Relaxed structures: Sb2Se3

Sheets with different numbers of (100) layers were taken from layered Sb2Se3, stacked as in the bulk. Each sheet stands free in vacuum, and its atoms and in-plane lattice relaxed.

A sheet of Sb2Se3 (Pnma), 1 layer, relaxed in rev-vdW-DF2 (CP2K):
10
Lattice="9.9845 0 0 0 4.0622 0 0 0 18.0509" pbc="T T F"
Se 8.296 3.047 5.872
Sb 9.748 1.016 7.074
Se 4.733 1.016 7.239
Sb 6.431 3.047 8.214
Se 1.628 3.047 8.696
Se 8.357 1.016 9.355
Sb 3.553 1.016 9.837
Se 5.251 3.047 10.812
Sb 0.236 3.047 10.977
Se 1.688 1.016 12.179

A sheet of Sb2Se3 (Pnma), 2 layers, relaxed in rev-vdW-DF2 (CP2K):
20
Lattice="11.3634 0 0 0 4.0578 0 0 0 23.8887" pbc="T T F"
Se 9.213 3.043 6.157
Se 6.164 1.014 7.083
Sb 10.867 1.014 7.117
Se 1.611 3.043 8.284
Sb 7.441 3.043 8.393
Sb 3.742 1.014 9.221
Se 9.824 1.014 9.544
Se 5.212 3.043 10.432
Sb 0.456 3.043 10.692
Se 2.286 1.014 11.539
Se 7.968 3.043 12.35
Sb 6.138 1.014 13.197
Se 10.893 1.014 13.457
Se 4.142 3.043 14.344
Sb 9.424 3.043 14.668
Sb 1.759 1.014 15.496
Se 7.293 1.014 15.605
Se 0.483 3.043 16.806
Sb 5.186 3.043 16.772
Se 3.532 1.014 17.732

A sheet of Sb2Se3 (Pnma), 3 layers, relaxed in rev-vdW-DF2 (CP2K):
30
Lattice="11.4358 0 0 0 4.0643 0 0 0 29.7264" pbc="T T F"
Se 9.199 3.048 6.055
Se 6.156 1.016 6.979
Sb 10.865 1.016 6.994
Se 1.55 3.048 8.147
Sb 7.425 3.048 8.292
Sb 3.707 1.016 9.091
Se 9.839 1.016 9.428
Se 5.167 3.048 10.305
Sb 0.398 3.048 10.551
Se 2.231 1.016 11.398
Se 7.986 3.048 12.247
Sb 6.19 1.016 13.067
Se 10.862 1.016 13.287
Se 4.171 3.048 14.209
Sb 9.499 3.048 14.571
Sb 1.937 1.016 15.156
Se 7.265 1.016 15.518
Se 0.574 3.048 16.439
Sb 5.245 3.048 16.659
Se 3.45 1.016 17.48
Se 9.205 3.048 18.328
Sb 11.038 1.016 19.176
Se 6.269 1.016 19.422
Se 1.597 3.048 20.298
Sb 7.729 3.048 20.635
Sb 4.011 1.016 21.435
Se 9.886 1.016 21.579
Sb 0.571 3.048 22.732
Se 5.28 3.048 22.748
Se 2.236 1.016 23.671
